Relaxed structures: GaGe2Sb

One point defect at a time was put into GaGe2Sb: Sb-on-Ga antisite; Ge vacancy; Sb vacancy. The perfect cell has 32 atoms. Its lattice was held, and the atoms relaxed.

A neutral Sb-on-Ga antisite in GaGe2Sb (I-42d), 32-atom cell, relaxed in r2SCAN:
{"group": "I-4", "cell": {"a": 8.368, "c": 23.785}, "sites": [["Ga", "2a", 0, 0, 0], ["Ga", "2b", 0, 0, 0.5], ["Ga", "2c", 0, 0.5, 0.25], ["Ga", "8g", 0.2419, 0.7504, 0.1224], ["Ge", "8g", 0.013, 0.2338, 0.9378], ["Ge", "8g", 0.0152, 0.2355, 0.4387], ["Ge", "8g", 0.0163, 0.7311, 0.1874], ["Ge", "8g", 0.0169, 0.7545, 0.6822], ["Sb", "2d", 0, 0.5, 0.75], ["Sb", "4e", 0, 0, 0.2473], ["Sb", "4f", 0, 0.5, 0.5011], ["Sb", "8g", 0.2447, 0.2522, 0.124]]}

A neutral Sb-on-Ga antisite in GaGe2Sb (I-42d), 32-atom cell, relaxed in PBEsol:
{"group": "I-4", "cell": {"a": 8.35, "c": 23.748}, "sites": [["Ga", "2a", 0, 0, 0], ["Ga", "2b", 0, 0, 0.5], ["Ga", "2c", 0, 0.5, 0.25], ["Ga", "8g", 0.2414, 0.7512, 0.1222], ["Ge", "8g", 0.0125, 0.2341, 0.9381], ["Ge", "8g", 0.0151, 0.2347, 0.4384], ["Ge", "8g", 0.0165, 0.7309, 0.1873], ["Ge", "8g", 0.0178, 0.7548, 0.6821], ["Sb", "2d", 0, 0.5, 0.75], ["Sb", "4e", 0, 0, 0.247], ["Sb", "4f", 0, 0.5, 0.5006], ["Sb", "8g", 0.245, 0.2519, 0.1241]]}

A neutral Ge vacancy in GaGe2Sb (I-42d), 32-atom cell, relaxed in r2SCAN:
{"group": "C2", "cell": {"a": 11.835, "b": 11.835, "c": 13.283, "beta": 116.45}, "sites": [["Ga", "4c", 0.0589, 0.3151, 0.87], ["Ga", "4c", 0.0647, 0.5641, 0.3773], ["Ga", "4c", 0.0652, 0.0696, 0.3738], ["Ga", "4c", 0.0757, 0.7917, 0.8565], ["Ge", "2a", 0, 0.4214, 0], ["Ge", "2b", 0, 0.1761, 0.5], ["Ge", "2b", 0, 0.6762, 0.5], ["Ge", "4c", 0.11, 0.9442, 0.7478], ["Ge", "4c", 0.1114, 0.4471, 0.7533], ["Ge", "4c", 0.1149, 0.1855, 0.2438], ["Ge", "4c", 0.119, 0.688, 0.2529], ["Ge", "4c", 0.2398, 0.1987, 0.999], ["Ge", "4c", 0.2476, 0.9541, 0.4982], ["Sb", "4c", 0.171, 0.0469, 0.113], ["Sb", "4c", 0.1838, 0.3191, 0.626], ["Sb", "4c", 0.186, 0.5638, 0.1213], ["Sb", "4c", 0.1884, 0.8138, 0.6257]]}

A neutral Ge vacancy in GaGe2Sb (I-42d), 32-atom cell, relaxed in PBEsol:
{"group": "C2", "cell": {"a": 11.809, "b": 11.809, "c": 13.261, "beta": 116.44}, "sites": [["Ga", "4c", 0.0589, 0.3154, 0.869], ["Ga", "4c", 0.0644, 0.5646, 0.3765], ["Ga", "4c", 0.0663, 0.07, 0.3746], ["Ga", "4c", 0.0761, 0.7922, 0.8573], ["Ge", "2a", 0, 0.4204, 0], ["Ge", "2b", 0, 0.1764, 0.5], ["Ge", "2b", 0, 0.6758, 0.5], ["Ge", "4c", 0.1093, 0.9451, 0.7479], ["Ge", "4c", 0.1133, 0.4486, 0.7544], ["Ge", "4c", 0.1147, 0.1847, 0.2429], ["Ge", "4c", 0.119, 0.6884, 0.2523], ["Ge", "4c", 0.238, 0.1981, 0.999], ["Ge", "4c", 0.2482, 0.9535, 0.4995], ["Sb", "4c", 0.1666, 0.0447, 0.1099], ["Sb", "4c", 0.1836, 0.3197, 0.6261], ["Sb", "4c", 0.1859, 0.5638, 0.1207], ["Sb", "4c", 0.1883, 0.8133, 0.6269]]}

A neutral Sb vacancy in GaGe2Sb (I-42d), 32-atom cell, relaxed in r2SCAN:
{"group": "I-4", "cell": {"a": 8.368, "c": 23.785}, "sites": [["Ga", "4e", 0, 0, 0.247], ["Ga", "4f", 0, 0.5, 0.5004], ["Ga", "8g", 0.2463, 0.2497, 0.6262], ["Ge", "8g", 0.0128, 0.2375, 0.186], ["Ge", "8g", 0.0139, 0.7348, 0.9368], ["Ge", "8g", 0.0155, 0.7357, 0.4374], ["Ge", "8g", 0.0155, 0.2371, 0.6914], ["Sb", "2a", 0, 0, 0], ["Sb", "2b", 0, 0, 0.5], ["Sb", "2c", 0, 0.5, 0.25], ["Sb", "8g", 0.2437, 0.7521, 0.6261]]}

A neutral Sb vacancy in GaGe2Sb (I-42d), 32-atom cell, relaxed in PBEsol:
{"group": "I-4", "cell": {"a": 8.35, "c": 23.748}, "sites": [["Ga", "4e", 0, 0, 0.2532], ["Ga", "4f", 0, 0.5, 0.004], ["Ga", "8g", 0.2366, 0.2562, 0.6298], ["Ge", "8g", 0.0116, 0.2316, 0.1864], ["Ge", "8g", 0.0139, 0.7319, 0.9378], ["Ge", "8g", 0.0145, 0.2762, 0.7023], ["Ge", "8g", 0.0172, 0.7409, 0.4333], ["Sb", "2a", 0, 0, 0], ["Sb", "2b", 0, 0, 0.5], ["Sb", "2c", 0, 0.5, 0.25], ["Sb", "8g", 0.2358, 0.7472, 0.6288]]}
